Relaxed structures: ScGeBiTe4

Sheets with different numbers of (0001) layers were taken from layered ScGeBiTe4, stacked as in the bulk. Each sheet stands free in vacuum, and its atoms and in-plane lattice relaxed.

ScGeBiTe4 (R3m), relaxed in LDA (SIESTA):
{"group": "R3m", "cell": {"a": 4.192, "c": 40.46}, "sites": [["Bi", "3a", 0, 0, 0.5739], ["Ge", "3a", 0, 0, 0.0013], ["Sc", "3a", 0, 0, 0.424], ["Te", "3a", 0, 0, 0.128], ["Te", "3a", 0, 0, 0.2956], ["Te", "3a", 0, 0, 0.7139], ["Te", "3a", 0, 0, 0.8633]]}

A sheet of ScGeBiTe4 (R3m), 1 layer, relaxed in LDA (SIESTA):
7
Lattice="4.197 0 0 -2.0985 3.6347 0 0 0 23.8179" pbc="T T F"
Te 0 0 6.619
Sc 0 2.423 8.055
Te 2.098 1.212 9.895
Ge 0 0 11.654
Te 0 2.423 13.301
Bi 2.098 1.212 15.428
Te 0 0 17.22

A sheet of ScGeBiTe4 (R3m), 2 layers, relaxed in LDA (SIESTA):
14
Lattice="4.1982 0 0 -2.0991 3.6357 0 0 0 37.5361" pbc="T T F"
Te 0 0 6.694
Sc 0 2.424 8.13
Te 2.099 1.212 9.97
Ge 0 0 11.729
Te 0 2.424 13.373
Bi 2.099 1.212 15.503
Te 0 0 17.301
Te 0 2.424 20.254
Sc 2.099 1.212 21.713
Te 0 0 23.534
Ge 0 2.424 25.301
Te 2.099 1.212 26.941
Bi 0 0 29.07
Te 0 2.424 30.86
